Relaxed structures from a DFT study of Ti on Zr's site in PbZrO3 (Pbam)

They can include metastable forms and reference structures, such as a clean host or a free molecule. Learned potentials proposed many of the starting structures, and made any amorphous part.

A periodic cell (48 O, 16 Pb, 1 Ti and 15 Zr atoms, charge +1, net moment 1 μB), relaxed in DD-RSH-CAM:
80
Lattice="-5.9157 0 8.2202 5.9157 0 8.2202 0 11.8259 0" pbc="T T T"
O -0.176 8.96 1.836
O 0.278 2.982 1.935
Ti 1.268 4.58 2.019
Zr -1.453 7.385 2.049
O 0.003 5.836 2.092
O 0.042 0.072 2.275
Pb 1.092 1.649 3.942
Pb -1.853 4.331 3.895
O 1.539 4.177 4.002
O -1.286 1.79 4.095
O -1.639 7.616 4.11
Pb 1.844 7.582 4.12
O 1.304 10.051 4.11
Pb -1.082 10.271 4.33
O 3.101 5.737 5.686
O 0.014 11.805 5.916
O -2.935 5.913 6.019
Zr 1.386 4.416 6.139
O 0.123 5.979 6.107
O -2.873 11.794 6.052
O 3.057 11.777 6.054
Zr -1.534 1.488 6.166
Zr 4.391 1.495 6.154
Zr -1.376 7.281 6.172
O -3.201 8.717 6.247
Zr 1.593 10.445 6.163
Zr -4.342 10.464 6.165
O 0.169 2.842 6.335
O 3.063 3.012 6.33
O 2.692 8.659 6.26
O -0.262 9.037 6.271
O -2.813 3.05 6.409
O -1.197 1.344 8.242
O 4.714 1.42 8.238
Pb 1.141 1.664 8.215
Pb 4.073 4.267 8.234
O 1.733 4.583 8.192
O 4.131 7.217 8.174
O -1.747 7.314 8.226
Pb -4.097 7.592 8.193
Pb 1.808 7.594 8.228
Pb -1.106 10.182 8.169
Pb 4.828 10.175 8.235
O -4.666 10.446 8.212
O 1.229 10.449 8.21
Pb -4.781 1.804 8.257
Pb -1.916 4.332 8.317
O -4.233 4.521 8.353
O 0.281 2.795 10.13
O 2.801 8.744 10.082
O -0.161 8.97 10.078
O 3.208 3.109 10.168
O -3.172 8.726 10.157
O 2.927 0.01 10.345
Zr -1.507 1.387 10.285
Zr 4.335 1.376 10.269
O -2.68 3.124 10.264
Zr 1.377 4.535 10.265
Zr -1.417 7.414 10.289
Zr -4.368 10.408 10.284
Zr 1.539 10.359 10.299
O -2.948 0.007 10.409
O -0.104 5.86 10.378
O -3.018 5.822 10.526
O 2.989 5.869 10.466
O 0.022 11.824 10.602
Pb -2.138 4.414 12.076
Pb 1.102 1.624 12.249
O -1.248 1.839 12.34
O 1.656 4.19 12.335
O -1.661 7.689 12.319
O 1.326 10.02 12.337
Pb 1.866 7.537 12.522
Pb -1.081 10.335 12.454
O 0.023 0 14.084
O 0.108 5.999 14.323
Zr 1.439 4.485 14.373
Zr -1.365 7.343 14.361
O -0.229 9.014 14.513
O 0.186 2.873 14.598

A periodic cell (48 O, 16 Pb, 1 Ti and 15 Zr atoms), relaxed in DD-RSH-CAM:
80
Lattice="-5.9157 0 8.2202 5.9157 0 8.2202 0 11.8259 0" pbc="T T T"
O 0.034 5.839 2.012
O -0.179 8.946 1.958
O 0.296 2.975 2.069
Ti 1.32 4.594 2.076
Zr -1.451 7.361 2.086
O 0.057 0.087 2.258
Pb 1.096 1.65 3.97
O 1.665 4.435 3.985
O -1.281 1.741 4.076
Pb -1.824 4.095 4.06
O -1.717 7.369 4.116
Pb 1.778 7.72 4.106
O 1.318 10.077 4.115
Pb -1.108 10.308 4.376
O -0.009 11.786 5.868
O -2.884 11.784 6.049
O -2.792 3.046 6.12
O 3.145 3.088 6.056
Zr 1.417 4.477 6.091
O -3.172 8.743 6.103
O 3.036 11.806 6.114
Zr -1.519 1.474 6.184
Zr 4.4 1.485 6.189
O 0.212 2.825 6.158
O 0.047 5.939 6.203
Zr -1.437 7.27 6.162
O 2.706 8.72 6.16
O -0.261 9.004 6.188
Zr -4.344 10.429 6.191
Zr 1.582 10.461 6.184
O -2.98 5.911 6.416
O 2.941 5.912 6.45
Pb 1.869 7.449 8.082
O -1.204 1.462 8.213
O 4.693 1.568 8.231
Pb 1.161 1.834 8.233
O 1.644 4.178 8.188
O -1.686 7.601 8.23
O 4.261 7.61 8.209
Pb -1.127 9.999 8.222
Pb 4.79 9.978 8.226
O -4.662 10.313 8.209
O 1.243 10.304 8.212
Pb -4.746 1.902 8.345
O -4.326 4.239 8.311
Pb 4.028 4.419 8.257
Pb -4.066 7.434 8.295
Pb -1.938 4.388 8.458
O -3.041 5.834 10.024
O 2.984 5.859 9.982
Zr 4.331 1.372 10.248
O 0.237 2.809 10.205
O -0.087 5.844 10.211
O -0.193 8.944 10.211
Zr -1.503 1.355 10.256
O -2.714 3.045 10.269
O 3.18 3.083 10.298
Zr 1.401 4.504 10.284
Zr -1.426 7.358 10.308
O -3.202 8.694 10.279
O 2.778 8.707 10.319
Zr -4.4 10.417 10.273
Zr 1.543 10.369 10.264
O -2.943 11.796 10.333
O 2.95 11.809 10.293
O 0.016 11.781 10.55
Pb -1.87 4.103 12.207
O -1.267 1.736 12.316
O 1.688 4.395 12.326
O -1.755 7.402 12.333
O 1.309 10.057 12.331
Pb 1.104 1.587 12.385
Pb 1.81 7.73 12.376
Pb -1.069 10.348 12.452
O 0.013 11.818 14.048
O 0.236 2.808 14.418
Zr 1.435 4.495 14.389
O -0.002 5.904 14.434
Zr -1.406 7.303 14.356
O -0.235 9.004 14.404

A periodic cell (48 O, 16 Pb, 1 Ti and 15 Zr atoms, charge -1, net moment 1 μB), relaxed in DD-RSH-CAM:
80
Lattice="-5.9157 0 8.2202 5.9157 0 8.2202 0 11.8259 0" pbc="T T T"
O 0.266 2.86 1.922
O -0.191 8.996 1.858
Ti 1.421 4.444 2.048
Zr -1.365 7.31 2.063
O 0.05 5.958 2.174
O 0.002 0.009 2.343
Pb 1.083 1.653 4.042
Pb 1.828 7.303 3.999
O -1.293 1.794 4.104
O 1.617 4.157 4.124
Pb -1.862 4.383 4.059
O -1.64 7.691 4.113
O 1.294 10.043 4.111
Pb -1.056 10.306 4.15
O -2.956 5.908 5.851
O 2.926 5.935 5.883
O -0.016 11.805 5.873
O -2.948 11.816 6.046
O -0.008 5.912 6.064
O 2.976 11.822 6.076
Zr -1.542 1.437 6.156
Zr 4.371 1.447 6.17
Zr 1.405 4.481 6.154
Zr -1.414 7.341 6.168
Zr -4.357 10.389 6.177
Zr 1.561 10.398 6.15
O 0.205 2.812 6.339
O -2.768 3.061 6.341
O 3.152 3.07 6.347
O -3.178 8.722 6.291
O -0.214 9.001 6.347
O 2.778 8.778 6.4
O -1.194 1.299 8.22
O 4.734 1.365 8.231
Pb 1.132 1.66 8.204
Pb 4.095 4.269 8.237
O -4.186 4.595 8.197
O 1.766 4.572 8.23
O -1.784 7.209 8.222
O 4.174 7.207 8.217
Pb 1.862 7.574 8.22
Pb 4.787 10.147 8.213
Pb -1.117 10.183 8.209
O -4.709 10.506 8.216
O 1.186 10.532 8.22
Pb -4.764 1.74 8.256
Pb -1.908 4.276 8.257
Pb -4.115 7.461 8.283
O 0.221 2.808 10.115
O -2.75 3.078 10.143
O 3.192 3.098 10.118
O -3.186 8.707 10.107
O 2.752 8.759 10.082
O -0.207 8.983 10.079
Zr -1.542 1.41 10.275
Zr 4.367 1.422 10.278
Zr 1.401 4.482 10.281
Zr -1.41 7.352 10.281
Zr -4.371 10.382 10.283
Zr 1.552 10.393 10.278
O 2.948 0.018 10.376
O -0.029 5.89 10.37
O -2.955 11.814 10.374
O -3.008 5.885 10.536
O 2.975 5.893 10.566
O -0.009 11.813 10.591
Pb -1.963 4.321 12.215
Pb 1.074 1.552 12.347
O -1.312 1.774 12.332
O 1.657 4.121 12.319
O -1.665 7.662 12.313
O 1.304 10.034 12.327
Pb 1.908 7.492 12.37
Pb -1.066 10.306 12.384
O -0.005 11.813 14.061
O 0.007 5.932 14.276
Zr 1.406 4.492 14.373
Zr -1.433 7.332 14.358
O 0.212 2.82 14.538
O -0.226 9.008 14.534

A periodic cell (48 O, 16 Pb, 1 Ti and 15 Zr atoms, charge -2), relaxed in DD-RSH-CAM:
80
Lattice="-5.9157 0 8.2202 5.9157 0 8.2202 0 11.8259 0" pbc="T T T"
Zr -1.39 7.391 2.04
O -0.217 9.058 2.043
Ti 1.318 4.558 2.078
O 0.01 5.826 2.144
O 0.097 0.133 2.235
O 0.241 2.943 2.167
Pb 1.156 1.665 3.824
Pb -1.785 4.39 3.871
O -1.335 1.633 4.137
O 1.631 4.379 4.066
O -1.569 7.726 4.08
Pb 1.848 7.685 4.135
Pb -1.126 10.073 4.154
O 1.271 10.129 4.153
O -2.924 5.883 5.324
Zr -4.378 4.458 6.115
Zr 1.388 4.504 6.124
O 0.026 0.002 6.215
Zr -1.539 1.464 6.172
O 3.136 3.06 6.247
O -0.061 5.89 6.204
Zr -1.549 7.258 6.168
O 2.707 8.705 6.203
O -0.294 9.003 6.161
Zr -4.334 10.394 6.194
Zr 1.548 10.482 6.172
O -2.879 11.761 6.202
O 3.009 11.815 6.209
O 0.191 2.837 6.269
O 2.973 5.884 6.289
O -3.19 8.653 6.313
O -2.805 3.102 6.373
Pb -1.167 10.055 8.018
Pb 1.095 1.742 8.084
Pb 4.059 4.182 8.077
Pb -4.155 7.137 8.071
Pb 1.806 7.636 8.082
Pb 4.85 10.12 8.104
O 1.664 4.31 8.227
O 4.216 7.521 8.237
O 1.239 10.139 8.234
O -1.229 1.405 8.256
O 4.689 1.638 8.264
Pb -4.749 1.892 8.284
Pb -1.971 4.599 8.281
O -1.42 7.644 8.279
O -4.676 10.385 8.254
O -4.441 4.251 8.429
Zr -1.536 1.385 10.248
O 3.153 3.081 10.25
O -3.014 5.768 10.23
O 2.777 8.709 10.244
Zr 4.341 1.388 10.304
O 0.214 2.764 10.264
Zr 1.372 4.461 10.255
Zr -1.411 7.419 10.303
Zr -4.366 10.386 10.263
Zr 1.544 10.366 10.298
O 2.958 11.807 10.264
O -2.86 2.951 10.433
O -0.024 5.904 10.362
O -3.112 8.753 10.428
O -2.94 11.792 10.418
O 2.974 5.897 10.516
O -0.159 8.969 10.453
O 0.012 11.781 10.545
Pb -1.94 4.234 12.085
Pb 1.111 1.662 12.199
Pb 1.846 7.411 12.176
O 1.539 4.098 12.309
Pb -1.019 10.288 12.314
O -1.237 1.691 12.365
O -1.711 7.399 12.39
O 1.377 10.197 12.374
O -0.008 11.782 14.316
Zr -1.469 1.433 14.387
Zr -1.377 7.28 14.393
O -0.244 9.008 14.449
O 0.208 2.883 14.514
O 0.182 6.009 14.527

A periodic cell (48 O, 16 Pb, 1 Ti and 15 Zr atoms, charge -3, net moment 1 μB), relaxed in DD-RSH-CAM:
80
Lattice="-5.9157 0 8.2202 5.9157 0 8.2202 0 11.8259 0" pbc="T T T"
Zr -1.339 7.342 2.032
O -0.221 9.068 2.034
O 0.171 2.821 2.11
Ti 1.429 4.457 2.105
O 0.026 0.081 2.196
O -0.087 5.835 2.204
Pb 1.193 1.556 3.696
Pb -1.658 4.448 3.774
O -1.381 1.607 4.124
O 1.653 4.419 4.094
O -1.586 7.741 4.065
Pb -1.149 10.057 4.098
O 1.247 10.198 4.138
Pb 1.887 7.462 4.376
O -2.914 5.876 5.304
Zr -1.572 1.471 6.135
Zr -4.357 4.46 6.077
Zr 1.378 4.487 6.14
O -0.03 5.933 6.118
O 2.925 5.986 6.094
O -0.279 9.027 6.131
Zr 1.509 10.46 6.148
O 2.961 0.006 6.21
Zr 4.436 1.379 6.168
O 3.171 3.119 6.16
Zr -1.573 7.26 6.16
O 2.691 8.729 6.21
Zr -4.336 10.376 6.194
O -2.917 11.788 6.202
O 0.039 0.059 6.285
O 0.157 2.87 6.299
O -2.822 3.08 6.35
O -3.117 8.726 6.325
Pb 1.031 1.613 8.009
Pb -1.214 10.008 8.02
Pb 4.107 4.096 8.143
O 4.6 1.677 8.228
Pb -4.739 1.909 8.208
O 1.724 4.394 8.206
Pb -4.113 7.047 8.225
O 4.216 7.492 8.226
Pb 1.799 7.69 8.176
O 1.228 10.141 8.235
Pb 4.863 10.138 8.163
O -1.282 1.435 8.254
Pb -1.95 4.602 8.27
O -1.328 7.644 8.26
O -4.69 10.376 8.251
O -4.377 4.23 8.358
O -2.943 5.947 10.093
O 2.911 0.019 10.25
Zr -1.552 1.393 10.234
O 3.176 3.137 10.235
Zr 1.374 4.447 10.238
O 2.746 8.732 10.213
Zr 4.353 1.395 10.298
O 0.205 2.774 10.25
Zr -1.418 7.387 10.299
O -3.019 8.838 10.304
Zr -4.343 10.323 10.268
Zr 1.519 10.393 10.297
O -3.025 0.041 10.439
O 0.052 5.952 10.356
O -2.877 2.966 10.472
O 2.96 5.924 10.54
O -0.15 9.002 10.451
O -0.029 11.808 10.509
Pb 1.848 7.378 12.107
Pb 1.113 1.67 12.174
Pb -1.901 4.109 12.291
O 1.479 4.094 12.29
Pb -1.058 10.167 12.287
O -1.248 1.73 12.366
O -1.67 7.516 12.388
O 1.341 10.228 12.375
Zr -1.336 7.281 14.418
O -0.239 9.013 14.449
O -0.023 11.808 14.364
O 0.201 2.887 14.497
O 0.161 5.973 14.492

A periodic cell (48 O, 16 Pb, 1 Ti and 15 Zr atoms, charge -4, net moment 2 μB), relaxed in DD-RSH-CAM:
80
Lattice="-5.9157 0 8.2202 5.9157 0 8.2202 0 11.8259 0" pbc="T T T"
O -0.043 5.872 1.881
O -0.227 8.959 2.011
Zr -1.467 7.293 2.06
O -0.098 11.669 2.126
O 0.163 2.759 2.244
Pb -1.135 10.285 3.738
Pb 1.858 7.383 3.894
O 1.604 4.195 4.049
Pb 1.149 1.869 4.106
O -1.506 7.535 4.102
O 1.254 10.203 4.086
O -1.345 1.435 4.164
Pb -1.971 4.5 4.214
O -2.961 5.906 5.797
O 2.928 5.913 5.916
Zr 4.343 1.491 6.132
O 0.163 2.798 6.09
O -0.052 5.855 6.115
Zr -1.379 7.378 6.143
Zr 1.53 10.412 6.098
O 3.001 11.75 6.128
Zr -1.561 1.436 6.175
O 2.963 2.931 6.171
Zr 1.473 4.508 6.153
O -3.199 8.675 6.156
O 2.787 8.772 6.233
Zr -4.345 10.423 6.19
O -2.927 11.787 6.231
O -2.847 3.09 6.347
O -0.137 8.93 6.371
O -0.026 11.78 6.379
Pb 1.178 1.794 8.083
O 4.626 1.564 8.234
O -1.213 1.689 8.217
O 1.366 4.224 8.217
Pb -1.718 4.28 8.213
O -3.872 5.029 8.245
O -1.784 7.258 8.217
O 4.236 7.451 8.186
Pb 1.782 7.839 8.207
O -4.664 10.207 8.21
O 1.374 10.185 8.212
Pb 4.817 10.165 8.217
Pb -0.996 10.353 8.151
Pb -4.87 1.91 8.305
Pb 4.772 4.379 8.314
Pb -4.113 7.422 8.288
O -2.783 3.108 10.138
Ti -4.508 4.423 10.114
O -0.099 8.899 10.08
O -0.011 11.776 10.103
Zr 1.44 4.478 10.242
O -3.189 8.687 10.231
O 2.82 8.77 10.151
Zr -4.34 10.422 10.236
O -2.948 11.809 10.205
Zr -1.508 1.397 10.258
Zr 4.318 1.479 10.314
Zr -1.372 7.395 10.26
Zr 1.53 10.392 10.324
O 3.025 11.723 10.342
O 0.118 2.847 10.408
O 2.897 2.866 10.43
O -0.081 5.839 10.353
O -3.007 5.917 10.604
O 2.924 5.86 10.593
Pb -1.962 4.384 12.001
O -1.387 1.444 12.286
Pb 1.172 1.863 12.268
O -1.666 7.61 12.308
O 1.249 10.221 12.343
O 1.594 4.197 12.402
Pb 1.709 7.381 12.633
Pb -1.131 10.344 12.66
O 0.137 2.755 14.205
O 0.207 6.166 14.15
O -0.1 11.681 14.312
Zr -1.466 7.311 14.366
O -0.25 9 14.376
Zr 1.319 4.462 14.551

A periodic cell (48 O, 16 Pb, 1 Ti and 15 Zr atoms, charge +1, net moment 1 μB), relaxed in DD-RSH-CAM:
80
Lattice="-5.9157 0 8.2202 5.9157 0 8.2202 0 11.8259 0" pbc="T T T"
O 0.218 2.987 1.867
O -0.187 8.962 1.858
Ti 1.275 4.471 2.024
O 0.073 5.834 2.13
Zr -1.395 7.322 2.055
O 0.027 0.046 2.321
O 1.569 4.124 4.006
Pb 1.075 1.53 4.123
O -1.304 1.8 4.108
Pb -1.873 4.342 4.057
Pb 1.876 7.468 4.12
O -1.621 7.642 4.107
O 1.3 10.042 4.112
Pb -1.069 10.241 4.209
O 3.03 5.807 5.72
O 0.011 0.002 5.861
O -2.941 5.908 5.939
O -2.945 11.819 6.046
O 2.996 11.812 6.043
O 0.067 5.953 6.061
Zr -1.561 1.456 6.169
Zr 4.375 1.462 6.192
Zr 1.399 4.459 6.153
Zr -1.392 7.313 6.176
Zr -4.365 10.407 6.156
Zr 1.574 10.396 6.169
O 0.192 2.827 6.322
O 3.105 3.056 6.295
O -3.172 8.737 6.297
O 2.718 8.684 6.309
O -0.237 9.029 6.309
O -2.795 3.064 6.396
O -1.203 1.298 8.229
O 4.694 1.383 8.235
Pb 1.132 1.674 8.21
Pb 4.09 4.258 8.226
O 1.755 4.596 8.197
O -1.758 7.246 8.237
O 4.154 7.196 8.208
Pb -4.098 7.572 8.196
Pb 4.803 10.136 8.244
Pb -1.126 10.173 8.187
O -4.702 10.479 8.213
O 1.202 10.5 8.225
Pb -4.769 1.745 8.261
Pb -1.899 4.309 8.338
O -4.21 4.576 8.35
Pb 1.832 7.56 8.255
O 0.206 2.839 10.074
O 3.168 3.091 10.141
O -3.18 8.691 10.133
O 2.786 8.738 10.104
O -0.189 8.998 10.093
O -2.784 3.059 10.159
Zr -1.537 1.404 10.258
Zr 4.337 1.4 10.289
Zr 1.406 4.488 10.28
Zr -1.379 7.378 10.292
Zr -4.361 10.387 10.284
Zr 1.549 10.373 10.296
O 2.934 0.013 10.388
O 0.012 5.926 10.361
O -2.927 11.794 10.41
O 2.999 5.888 10.541
O -2.912 5.764 10.619
O 0.002 0.026 10.653
Pb -2.127 4.26 12.148
Pb 1.096 1.561 12.329
O -1.314 1.976 12.331
O 1.646 4.171 12.35
O -1.641 7.701 12.322
O 1.31 10.014 12.331
Pb 1.896 7.473 12.39
Pb -1.092 10.287 12.375
O -0.004 0.034 14.013
O 0.063 5.958 14.329
Zr 1.422 4.483 14.398
Zr -1.395 7.321 14.36
O -0.228 9.006 14.548
O 0.204 2.847 14.617

A periodic cell (48 O, 16 Pb, 1 Ti and 15 Zr atoms, charge -2, net moment 2 μB), relaxed in DD-RSH-CAM:
80
Lattice="-5.9157 0 8.2202 5.9157 0 8.2202 0 11.8259 0" pbc="T T T"
O 0.249 2.815 2.036
O 0.123 5.94 2.025
Zr -1.361 7.269 2.042
Ti 1.389 4.527 2.072
O -0.273 9.061 2.066
O 0.042 0.061 2.2
Pb 1.118 1.732 3.87
O -1.288 1.691 4.113
O 1.666 4.199 4.103
O -1.642 7.655 4.095
Pb -1.136 10.056 4.059
O 1.329 10.14 4.113
Pb -1.872 4.238 4.285
Pb 1.833 7.534 4.355
O -2.867 5.81 5.973
O 0.053 5.979 6.019
O 2.947 5.96 6.017
O -2.778 3.05 6.142
Zr 1.425 4.503 6.136
O -0.243 9.041 6.098
O -2.96 11.809 6.113
O 0.035 0.041 6.224
Zr -1.541 1.395 6.169
Zr 4.358 1.417 6.171
Zr -1.477 7.303 6.176
O 2.683 8.702 6.201
Zr -4.358 10.366 6.192
Zr 1.511 10.451 6.156
O 2.999 11.782 6.213
O 0.155 2.895 6.283
O 3.11 3.045 6.346
O -3.105 8.763 6.427
Pb 1.06 1.779 8.132
Pb -1.175 9.971 8.105
O -1.323 1.569 8.23
O 4.694 1.587 8.233
Pb 4.054 4.113 8.241
O -4.268 4.229 8.224
O 1.695 4.437 8.226
O 4.185 7.51 8.229
O -1.219 7.582 8.222
Pb 1.761 7.642 8.205
O 1.246 10.111 8.225
Pb 4.798 10.056 8.248
O -4.744 10.441 8.229
Pb -4.245 7.454 8.282
Pb -4.762 1.784 8.351
Pb -1.951 4.249 8.4
O 0.099 2.933 10.15
O 3.14 3.065 10.147
O -3.151 8.727 10.072
O -2.969 0.006 10.332
Zr -1.502 1.373 10.29
Zr 4.351 1.382 10.291
O -2.802 3.053 10.262
Zr 1.413 4.459 10.297
Zr -1.447 7.346 10.267
O 2.709 8.697 10.252
Zr -4.364 10.403 10.272
Zr 1.5 10.416 10.283
O 2.995 11.765 10.264
O 0.037 0.029 10.388
O -2.8 5.766 10.399
O 0.087 5.993 10.431
O -0.185 8.996 10.413
O 2.981 5.946 10.461
Pb 1.805 7.481 12.004
Pb -1.913 4.308 12.089
O -1.319 1.689 12.339
O 1.674 4.211 12.336
O 1.362 10.155 12.349
O -1.692 7.629 12.356
Pb -1.081 10.126 12.386
Pb 1.08 1.55 12.583
O 0.034 0.045 14.154
O 0.215 2.81 14.399
Zr 1.417 4.472 14.398
O 0.049 5.941 14.417
Zr -1.394 7.302 14.401
O -0.265 9.059 14.387

A periodic cell (48 O, 16 Pb, 1 Ti and 15 Zr atoms, charge -4), relaxed in DD-RSH-CAM:
80
Lattice="-5.9157 0 8.2202 5.9157 0 8.2202 0 11.8259 0" pbc="T T T"
O -0.078 8.976 1.78
O 0.256 2.805 1.996
Ti 1.09 4.862 2.014
Zr -1.228 7.211 2.116
O -0.693 5.253 2.178
O 0.06 0.073 2.337
Pb 1.11 1.622 3.778
Pb 1.603 7.215 3.843
Pb -1.799 4.185 3.969
O 1.606 4.552 4.021
O -1.267 1.786 4.101
O -1.655 7.437 4.094
O 1.31 10.115 4.115
Pb -1.105 10.333 4.409
O -0.043 11.783 5.919
O -2.922 0.015 5.974
O -2.99 8.894 5.982
O 2.984 0.025 6.074
Zr 4.378 1.456 6.14
O 3.137 3.102 6.118
Zr 1.387 4.528 6.104
O 0.034 5.97 6.074
Zr 1.621 10.379 6.135
Zr -1.528 1.485 6.169
Zr -1.475 7.314 6.207
O -0.185 9.03 6.189
Zr -4.327 10.396 6.23
O 0.168 2.892 6.259
O -2.87 3.01 6.324
O -2.969 5.914 6.258
O 3.021 5.872 6.443
O 2.959 8.886 6.385
Pb 4.174 4.471 7.874
O -1.199 1.397 8.214
O 4.651 1.47 8.199
Pb 1.179 1.883 8.161
O 1.635 4.258 8.192
O -1.454 7.559 8.221
Pb -1.086 9.99 8.17
Pb 4.781 10.005 8.216
O 1.239 10.415 8.211
O -4.61 10.571 8.218
Pb -4.73 1.933 8.283
O -4.333 4.34 8.311
O 4.347 7.47 8.272
Pb -2.002 4.378 8.427
Pb 1.969 7.468 8.42
Pb -4.496 7.296 8.585
O 0.228 2.798 10.143
O -0.147 9.019 10.149
Zr -1.467 1.357 10.248
Zr 4.37 1.464 10.221
O -2.653 3.036 10.237
O -0.126 5.806 10.204
O -2.985 5.895 10.243
O 2.77 6.058 10.165
O 2.816 8.793 10.233
Zr 1.581 10.434 10.243
O 2.968 0.042 10.338
Zr 1.406 4.509 10.261
Zr -1.419 7.388 10.293
O -3.136 8.7 10.303
Zr -4.369 10.379 10.296
O 3.14 3.087 10.361
O -2.932 11.82 10.398
O 0.053 0 10.624
Pb -1.957 4.233 12.061
O -1.261 1.794 12.311
O 1.575 4.367 12.335
O -1.159 7.598 12.33
Pb 1.896 7.705 12.283
O 1.305 10.057 12.307
Pb 1.097 1.54 12.397
Pb -1.016 10.219 12.365
O 0.041 0.038 14.008
Zr -1.49 7.396 14.296
Zr 1.424 4.541 14.365
O 0.163 2.875 14.511
O -0.153 9.039 14.533
O -0.077 5.873 14.56

A periodic cell (48 O, 16 Pb, 1 Ti and 15 Zr atoms, charge -4), relaxed in DD-RSH-CAM:
80
Lattice="-5.9157 0 8.2202 5.9157 0 8.2202 0 11.8259 0" pbc="T T T"
O 0.107 0.087 1.953
Zr -1.425 7.391 2.015
Ti 1.215 4.545 2.086
O -0.176 9.003 2.105
O 0.2 2.878 2.179
O -0.078 5.795 2.257
Pb 1.198 1.787 3.929
Pb -1.874 4.452 3.983
O -1.214 1.464 4.103
O 1.53 4.196 4.112
O -1.573 7.719 4.101
Pb -1.085 10.02 4.051
O 1.391 10.264 4.064
Pb 1.916 7.42 4.205
O -2.933 5.915 5.495
O -2.958 2.84 5.934
O 2.914 5.917 5.916
O -0.183 9.066 5.973
Zr 4.419 1.44 6.14
Zr 1.566 10.416 6.102
Zr -1.545 1.453 6.153
O 0.177 2.816 6.233
Zr 1.361 4.481 6.188
O -0.083 5.884 6.187
Zr -1.477 7.41 6.178
O 2.745 8.697 6.187
Zr -4.304 10.387 6.159
O -2.868 11.731 6.155
O 3.126 3.043 6.255
Zr -4.297 4.491 6.299
O 3.04 11.785 6.286
O 0.112 0.023 6.37
O -3.115 8.707 6.431
Pb 4.862 10.284 7.963
Pb 1.028 1.534 8.09
O -1.294 1.515 8.215
Pb 4.093 4.092 8.225
O 1.715 4.458 8.231
O 4.27 7.321 8.204
Pb -4.148 7.372 8.241
Pb 1.684 7.705 8.155
O -0.86 7.872 8.18
O 1.311 10.054 8.208
Pb -1.084 10.188 8.2
O -4.665 10.262 8.197
O 4.684 1.726 8.262
Pb -1.947 4.874 8.256
Pb -4.779 1.799 8.38
O -4.732 4.343 8.457
Zr -1.41 7.292 10.111
O -3.071 8.658 10.053
O 0.049 11.779 10.11
O 3.14 3.065 10.229
O 2.77 8.681 10.213
Zr -4.345 10.38 10.212
O 3.009 11.77 10.217
Zr -1.508 1.404 10.257
Zr 4.36 1.376 10.32
O 0.126 2.847 10.294
Zr 1.311 4.451 10.252
Zr 1.544 10.392 10.304
O -2.885 11.737 10.255
O -2.918 2.903 10.426
O -0.163 8.985 10.433
O -3.18 5.759 10.519
O 2.985 5.893 10.612
O 0.198 6.092 10.639
Pb -2.011 4.247 12.072
Pb 1.742 7.274 12.151
O 1.583 4.156 12.313
O -1.702 7.562 12.296
Pb -1.109 9.965 12.279
O 1.323 10.289 12.35
O -1.272 1.553 12.359
Pb 1.258 1.883 12.523
O -0.255 8.983 14.343
O 0.246 2.817 14.422
O 0.152 5.945 14.381
Zr -1.365 7.226 14.401
O -0.007 11.769 14.565

A periodic cell (48 O, 16 Pb and 16 Zr atoms), relaxed in HSE06:
80
Lattice="-5.9157 0 8.2202 5.9157 0 8.2202 0 11.8259 0" pbc="T T T"
O 0.213 2.821 1.851
O -0.193 9.006 1.867
Zr 1.42 4.458 2.057
Zr -1.411 7.368 2.059
O 0.015 5.916 2.211
O 0.015 0.001 2.428
Pb -1.837 4.392 4.023
Pb 1.859 7.45 4.023
Pb 1.12 1.493 4.115
O -1.304 1.809 4.119
O 1.652 4.102 4.116
O -1.621 7.734 4.122
O 1.329 9.998 4.118
Pb -1.113 10.332 4.088
O -2.941 5.913 5.835
O 0.017 11.824 5.835
O 2.996 5.88 5.877
O -2.929 11.807 6.042
O 2.975 11.818 6.04
O 0.021 5.915 6.084
Zr 4.385 1.449 6.156
Zr -1.535 1.45 6.165
Zr 1.421 4.465 6.158
Zr -1.395 7.357 6.161
Zr -4.354 10.369 6.162
Zr 1.556 10.371 6.162
O 0.195 2.826 6.39
O -2.785 3.056 6.432
O 3.142 3.06 6.394
O -3.138 8.727 6.378
O 2.791 8.746 6.418
O -0.166 8.989 6.418
O -1.166 1.187 8.229
O 4.728 1.195 8.232
Pb -4.744 1.577 8.197
Pb 1.179 1.584 8.19
Pb -1.788 4.333 8.208
Pb 4.129 4.344 8.162
O -4.131 4.738 8.232
O 1.777 4.677 8.234
O -1.772 7.131 8.234
O 4.173 7.109 8.233
Pb -4.119 7.472 8.195
Pb 1.808 7.489 8.185
Pb -1.15 10.249 8.196
Pb 4.758 10.228 8.191
O -4.706 10.604 8.229
O 1.196 10.638 8.23
O 0.22 2.806 10.082
O -2.75 3.085 10.062
O 3.193 3.112 10.124
O -3.177 8.703 10.129
O 2.782 8.742 10.056
O -0.187 9.006 10.066
Zr 4.383 1.449 10.275
Zr -1.537 1.451 10.278
Zr 1.422 4.458 10.276
Zr -1.393 7.364 10.276
Zr -4.368 10.38 10.276
Zr 1.559 10.362 10.278
O 2.962 0.008 10.437
O 0.008 5.907 10.418
O -2.94 11.814 10.422
O -2.935 5.897 10.636
O 2.964 5.919 10.646
O 0.011 11.821 10.652
Pb 1.129 1.477 12.278
O -1.309 1.81 12.335
O 1.651 4.094 12.34
Pb -1.84 4.429 12.312
O -1.635 7.709 12.337
O 1.332 10.014 12.336
Pb -1.094 10.34 12.32
Pb 1.861 7.394 12.362
O 0.02 -0.001 14.058
O 0.029 5.918 14.266
Zr 1.436 4.452 14.378
Zr -1.403 7.353 14.379
O -0.175 8.994 14.612
O 0.178 2.852 14.65
